Crystal record: InGa2SbN4 (P-42m)

InGa2SbN4 was built from InGa2AlN4 (P-42m; itself made from Ga3AlN4 by substitution) by replacing Al by Sb.

Method
We optimised the atoms and lattice with plane-wave PBE in Quantum ESPRESSO, keeping the symmetry. For comparison we relaxed it with the machine-learned potential SevenNet-l3i5.

Computing times, on virtual CPUs of a shared server
Method | k-points | One run
PBE (Quantum ESPRESSO) | 8×8×8 | 2.1 min on 8 CPUs
r2SCAN (VASP) | 8×8×8 | not given
SevenNet-l3i5 | n/a | under 1 s on 1 CPU
One run is the wall time to compute the 8-atom cell from scratch, at fixed geometry with those k-points, plus any analysis of its bands, orbitals and charges, which differs between methods.

A machine-learned potential finds that this structure, once disturbed, distorts and gains at least 38 meV per atom. The density of states is a broadened average over interpolated bands, and can be 20% or more from the value at the Fermi level itself.

Properties
Formation energy (eV/atom): PBE gives 0.162, SevenNet-l3i5 gives 0.007
Volume per atom (Å³): PBE gives 14.53, SevenNet-l3i5 gives 14.18
Bulk modulus (GPa): SevenNet-l3i5 gives 145
Density of states at E_F (states/eV per atom): PBE gives 0.18
Highest phonon at Γ (cm⁻¹): SevenNet-l3i5 gives 586

It has no band gap in PBE.

Stability
At 0 K, local-orbital LDA in the program CP2K finds it unstable against strain. In PBE it is unstable against its elements.

Structure
Tetragonal, P-42m (No. 111), with a = 4.829 Å, c = 4.983 Å
N 4n (0.255, 0.255, 0.714)
Sb 1a (0, 0, 0)
Ga 2f (0, 1/2, 1/2)
In 1d (1/2, 1/2, 0)